Relaxed structures: MnCoNi

Films of MnCoNi with (11-20) faces were cut to different thicknesses. Each has the bulk's composition, and bare surfaces. The in-plane lattice was held at the bulk's, and all atoms relaxed.

MnCoNi (P3m1), spin-polarized, relaxed in PBEsol (VASP):
{"group": "P3m1", "cell": {"a": 2.43, "c": 5.979}, "sites": [["Co", "1c", "2/3", "1/3", 0.659], ["Mn", "1a", 0, 0, 0.3395], ["Ni", "1b", "1/3", "2/3", 0.0015]]}

The (11-20) surface of MnCoNi (P3m1), 3.6 Å film, spin-polarized, relaxed in PBEsol (VASP):
9
Lattice="5.9795 0 0 0 4.2096 0 0 0 15.4313" pbc="T T F"
Mn 3.983 3.485 6.189
Ni 0.03 2.081 6.544
Co 1.986 0.748 6.603
Mn 4.006 1.399 7.716
Co 2.026 2.868 7.716
Ni 5.887 4.154 7.716
Co 1.986 0.748 8.828
Ni 0.03 2.081 8.887
Mn 3.983 3.485 9.242

The (11-20) surface of MnCoNi (P3m1), 4.9 Å film, spin-polarized, relaxed in PBEsol (VASP) (doubtful):
12
Lattice="5.9795 0 0 0 4.2096 0 0 0 16.6469" pbc="T T F"
Ni 0.025 2.09 6.546
Mn 3.977 3.539 6.459
Co 1.952 0.69 6.607
Mn 3.987 1.418 7.589
Co 2.031 2.807 7.679
Ni 5.967 4.19 7.682
Co 2.031 0.702 8.968
Ni 5.967 2.085 8.965
Mn 3.987 3.522 9.058
Co 1.952 2.795 10.04
Ni 0.025 4.195 10.101
Mn 3.977 1.434 10.188
